Computed properties of Al3GaP2Bi2 (C2)

This crystal was modelled from Al2PBi (I-42d) by replacing 25% of the Al by Ga in an ordered pattern.

How was it computed?
The geometry is from HSE06 (our DFT code, 420 eV cutoff) under symmetry constraints. Values from r2SCAN (our DFT code) and the machine-learned potential PET-MAD-S 1.6 follow a separate relaxation.

Computing times, on virtual CPUs of a shared AMD EPYC server
Method | k-points | One run
HSE06 (our DFT code) | 6×6×6 | 96 s on 4 CPUs
HSE06 (VASP) | 3×3×3 | not given
r2SCAN (our DFT code) | 6×6×6 | 82 s on 1 CPU
mBEEF (VASP) | 6×6×6 | not given
MS2 (GPAW) | 6×6×6 | not given
B3LYP (our DFT code) | 3×3×3 | 51 s on 1 CPU
PET-MAD-S 1.6 | n/a | under 1 s on 1 CPU
One run is the wall time to compute the 8-atom cell from scratch, at fixed geometry with those k-points, plus any analysis of its bands, orbitals and charges, which differs between methods. Semilocal runs correct the energies, forces and stresses of HSE06 (VASP) for a coarse k-mesh, and a single run's time leaves them out.

Spin-orbit coupling is left out of the properties listed below, though the crystal holds Bi. The formation energy's elemental references include orthorhombic P.

Where are the atoms?
The crystal is monoclinic (C2). Its primitive cell in fractional coordinates:
a, b, c = 7.176, 7.171, 7.176 Å; α, β, γ = 131.35°, 131.37°, 71.26°
Ga 0.5809 0.625 0.4559
Al 0.3741 0.8268 0.9511
Al 0.1714 0.125 0.5464
Al 0.8743 0.4232 0.0473
P 0.2499 0.7503 0.4998
P 0.4995 0.4997 0.9996
Bi 0.7491 0.249 0.4998
Bi 0.0008 0.001 0.0001

What does the calculation predict?
Property | HSE06 | r2SCAN | PET-MAD-S 1.6
Band gap (eV) | 1.45 | 1.17 | n/a
Formation energy (eV/atom) | −0.299 | −0.290 | −0.274
Volume per atom (Å³) | 25.45 | 25.53 | 25.60
Bulk modulus (GPa) | n/a | n/a | 59
Harmonic-mean hole mass (m_e) | n/a | 0.20 | n/a
Shear modulus (GPa) | n/a | n/a | 34

In HSE06 the gap is direct; the valence edge is mainly Bi p and P p; the conduction edge is mainly P s, Al s, Bi s and Ga s. PBEsol+D3(BJ) in the program GPAW disagrees on the formation energy, giving −0.119 eV/atom. PBEsol in our DFT code disagrees on the band gap, giving 0.76 eV.

What is known of its stability?
At 0 K, PBEsol in our DFT code finds no imaginary vibration at the zone centre.